Relaxed structures: Y4AgZn

In Y4AgZn, every Ag atom was replaced by Li, Cu or Au. Each began in the structure of Y4AgZn, and the atoms and the lattice relaxed within its symmetry.

Y4AgZn (P4/mmm), relaxed in r2SCAN+D3(BJ)+SOC (our DFT code):
{"group": "P4/mmm", "cell": {"a": 3.554, "c": 12.571}, "sites": [["Ag", "1a", 0, 0, 0], ["Y", "2g", 0, 0, 0.3627], ["Y", "2h", 0.5, 0.5, 0.1457], ["Zn", "1d", 0.5, 0.5, 0.5]]}

Y4AgZn (P4/mmm), relaxed in SCAN+rVV10 (VASP):
{"group": "P4/mmm", "cell": {"a": 3.56, "c": 12.575}, "sites": [["Ag", "1a", 0, 0, 0], ["Y", "2g", 0, 0, 0.3638], ["Y", "2h", 0.5, 0.5, 0.1429], ["Zn", "1d", 0.5, 0.5, 0.5]]}

Y4AgZn (P4/mmm), relaxed in HSE06 (our DFT code):
{"group": "P4/mmm", "cell": {"a": 3.6, "c": 12.722}, "sites": [["Ag", "1a", 0, 0, 0], ["Y", "2g", 0, 0, 0.3639], ["Y", "2h", 0.5, 0.5, 0.1435], ["Zn", "1d", 0.5, 0.5, 0.5]]}

Y4AgZn (P4/mmm), relaxed in WC (SIESTA):
{"group": "P4/mmm", "cell": {"a": 3.518, "c": 12.268}, "sites": [["Ag", "1a", 0, 0, 0], ["Y", "2g", 0, 0, 0.3592], ["Y", "2h", 0.5, 0.5, 0.1501], ["Zn", "1d", 0.5, 0.5, 0.5]]}

Y4LiZn (P4/mmm), relaxed in PBEsol (our DFT code):
{"group": "P4/mmm", "cell": {"a": 3.556, "c": 12.262}, "sites": [["Li", "1a", 0, 0, 0], ["Y", "2g", 0, 0, 0.3592], ["Y", "2h", 0.5, 0.5, 0.1546], ["Zn", "1d", 0.5, 0.5, 0.5]]}

Y4LiZn (P4/mmm), relaxed in LDA (VASP):
{"group": "P4/mmm", "cell": {"a": 3.504, "c": 12.08}, "sites": [["Li", "1a", 0, 0, 0], ["Y", "2g", 0, 0, 0.3587], ["Y", "2h", 0.5, 0.5, 0.1545], ["Zn", "1d", 0.5, 0.5, 0.5]]}

Y4LiZn (P4/mmm), relaxed in r2SCAN+D3(BJ)+SOC (our DFT code):
{"group": "P4/mmm", "cell": {"a": 3.59, "c": 12.452}, "sites": [["Li", "1a", 0, 0, 0], ["Y", "2g", 0, 0, 0.3613], ["Y", "2h", 0.5, 0.5, 0.1514], ["Zn", "1d", 0.5, 0.5, 0.5]]}

Y4LiZn (P4/mmm), relaxed in HSE06 (our DFT code):
{"group": "P4/mmm", "cell": {"a": 3.621, "c": 12.656}, "sites": [["Li", "1a", 0, 0, 0], ["Y", "2g", 0, 0, 0.363], ["Y", "2h", 0.5, 0.5, 0.1487], ["Zn", "1d", 0.5, 0.5, 0.5]]}

Y4CuZn (P4/mmm), relaxed in LDA (VASP):
{"group": "P4/mmm", "cell": {"a": 3.43, "c": 11.996}, "sites": [["Cu", "1a", 0, 0, 0], ["Y", "2g", 0, 0, 0.356], ["Y", "2h", 0.5, 0.5, 0.1378], ["Zn", "1d", 0.5, 0.5, 0.5]]}

Y4CuZn (P4/mmm), relaxed in r2SCAN+D3(BJ)+SOC (our DFT code):
{"group": "P4/mmm", "cell": {"a": 3.503, "c": 12.421}, "sites": [["Cu", "1a", 0, 0, 0], ["Y", "2g", 0, 0, 0.3601], ["Y", "2h", 0.5, 0.5, 0.1343], ["Zn", "1d", 0.5, 0.5, 0.5]]}

Y4CuZn (P4/mmm), relaxed in HSE06 (our DFT code):
{"group": "P4/mmm", "cell": {"a": 3.546, "c": 12.593}, "sites": [["Cu", "1a", 0, 0, 0], ["Y", "2g", 0, 0, 0.3614], ["Y", "2h", 0.5, 0.5, 0.1345], ["Zn", "1d", 0.5, 0.5, 0.5]]}

Y4AuZn (P4/mmm), relaxed in LDA (VASP):
{"group": "P4/mmm", "cell": {"a": 3.487, "c": 12.07}, "sites": [["Au", "1a", 0, 0, 0], ["Y", "2g", 0, 0, 0.3595], ["Y", "2h", 0.5, 0.5, 0.1457], ["Zn", "1d", 0.5, 0.5, 0.5]]}

Y4AuZn (P4/mmm), relaxed in r2SCAN+D3(BJ)+SOC (our DFT code):
{"group": "P4/mmm", "cell": {"a": 3.549, "c": 12.533}, "sites": [["Au", "1a", 0, 0, 0], ["Y", "2g", 0, 0, 0.3629], ["Y", "2h", 0.5, 0.5, 0.1403], ["Zn", "1d", 0.5, 0.5, 0.5]]}

Y4AuZn (P4/mmm), relaxed in HSE06 (our DFT code):
{"group": "P4/mmm", "cell": {"a": 3.592, "c": 12.683}, "sites": [["Au", "1a", 0, 0, 0], ["Y", "2g", 0, 0, 0.3638], ["Y", "2h", 0.5, 0.5, 0.1384], ["Zn", "1d", 0.5, 0.5, 0.5]]}

Y4AuZn (P4/mmm), relaxed in WC (SIESTA):
{"group": "P4/mmm", "cell": {"a": 3.52, "c": 12.155}, "sites": [["Au", "1a", 0, 0, 0], ["Y", "2g", 0, 0, 0.3584], ["Y", "2h", 0.5, 0.5, 0.1459], ["Zn", "1d", 0.5, 0.5, 0.5]]}

Y4CuZn (P4/mmm), held on the lattice of Y4AgZn, relaxed in LDA (VASP):
{"group": "P4/mmm", "cell": {"a": 3.476, "c": 12.164}, "sites": [["Cu", "1a", 0, 0, 0], ["Y", "2g", 0, 0, 0.3577], ["Y", "2h", 0.5, 0.5, 0.1364], ["Zn", "1d", 0.5, 0.5, 0.5]]}

Y4CuZn (P4/mmm), held on the lattice of Y4AgZn, relaxed in r2SCAN+D3(BJ)+SOC (our DFT code):
{"group": "P4/mmm", "cell": {"a": 3.554, "c": 12.57}, "sites": [["Cu", "1a", 0, 0, 0], ["Y", "2g", 0, 0, 0.3612], ["Y", "2h", 0.5, 0.5, 0.1334], ["Zn", "1d", 0.5, 0.5, 0.5]]}

Y4CuZn (P4/mmm), held on the lattice of Y4AgZn, relaxed in HSE06 (our DFT code):
{"group": "P4/mmm", "cell": {"a": 3.6, "c": 12.724}, "sites": [["Cu", "1a", 0, 0, 0], ["Y", "2g", 0, 0, 0.3619], ["Y", "2h", 0.5, 0.5, 0.134], ["Zn", "1d", 0.5, 0.5, 0.5]]}
